TiMo3 (R-3m)

This crystal was derived from WMo3 (R-3m; itself made from Mo by substitution) by replacing W by Ti.

Method
Structure relaxed by PBEsol in the program VASP. Relaxed separately: the machine-learned potential MACE-MPA-0.

Computing times, on virtual CPUs of a shared server
Method | k-points | One run
PBEsol (VASP) | 15×15×15 | 3.4 min on 1 CPU
MACE-MPA-0 | n/a | under 1 s on 1 CPU
One run is the wall time to compute the 4-atom cell from scratch, at fixed geometry with those k-points, plus any analysis of its bands, orbitals and charges, which differs between methods.

The plasma energy is the unscreened one, from the bands' slopes on the Fermi surface, which was sampled on a fine grid of its own, and not on the k-mesh. It is not the plasmon's energy, which is shifted by transitions between bands. Among metals that have been measured, Drude fits to optical data mostly come within 10% of such values for simple and noble metals. They are up to about 40% lower for transition metals and their compounds, and lower still for strongly correlated ones. The mean over directions is a root mean square. The product ρλ of resistivity and mean free path follows from the Fermi surface alone, which was sampled on a fine grid of its own, and not on the k-mesh. It assumes one mean free path λ for all electrons, and gives neither ρ nor λ by itself. The smaller it is, the less resistivity a thin film's or wire's surfaces add. As a guide to real films it is rough: among metals that have been measured, fits to resistivity against thickness match it for some, and are larger for most, at times tenfold. The mean over directions is a harmonic one, and can be far from the value in any one direction: here the values in the basal plane and along c differ by a factor of up to 1.5.

Properties
Property | PBEsol | MACE-MPA-0
Formation energy (eV/atom) | −0.113 | −0.114
Volume per atom (Å³) | 15.28 | 15.87
Drude plasma energy (mean over directions), in eV | 7.22 | n/a
Resistivity times mean free path, ρλ (mean over directions), in 10⁻¹⁶ Ω m² | 6.61 | n/a

It has no band gap in PBEsol, and the states at the Fermi level are mainly Mo d and Ti d.

Stability
At 0 K, PBEsol finds no imaginary vibration at the zone centre.

Structure
The crystal is trigonal (R-3m). Its primitive cell in extended XYZ format, in Å:
4
Lattice="0 0 2.7566 4.3813 2.5295 0.9189 -4.3813 2.5295 0.9189" pbc="T T T"
Mo -2.191 1.265 0.459
Mo 0 2.53 2.297
Mo 2.191 1.265 0.459
Ti 0 0 1.378